Cubic Sn4Te3S from first principles

Sn4Te3S was modelled from SnSe (Fm-3m) by replacing Se by Te, then replacing 25% of the Te by S in an ordered pattern.

How was it computed?
r2SCAN: meta-GGA DFT (VASP), gave the structure
PET-OMat-S: machine-learned potential, relaxed for itself

Computing times, on virtual CPUs of a shared server
Method | k-points | One run
r2SCAN (VASP) | 4×4×4 | not given
r2SCAN (GPAW) | 4×4×4 | 4.8 min on 2 CPUs
mBJ (VASP) | 4×4×4 | not given
PBE0 (PySCF) | 2×2×2 | not given
PET-OMat-S | n/a | under 1 s on 1 CPU
One run is the wall time to compute the 8-atom cell from scratch, at fixed geometry with those k-points, plus any analysis of its bands, orbitals and charges, which differs between methods.

A machine-learned potential finds that this structure, once disturbed, distorts and gains at least 41 meV per atom. The formation energy's elemental references include the S8 molecule.

What does the calculation predict?
Method | Formation energy (eV/atom) | Volume per atom (Å³) | Bulk modulus (GPa)
r2SCAN | −0.233 | 30.53 | 46
PET-OMat-S | −0.272 | 31.04 | 37

It has no band gap in r2SCAN.

What is known of its stability?
At 0 K, PET-OMat-S finds it unstable, with imaginary vibration at the zone centre (down to 129i cm⁻¹).

Where are the atoms?
Cubic, Pm-3m (No. 221), with a = 6.251 Å
S 1b (1/2, 1/2, 1/2)
Te 3d (0, 0, 1/2)
Sn 1a (0, 0, 0), 3c (0, 1/2, 1/2)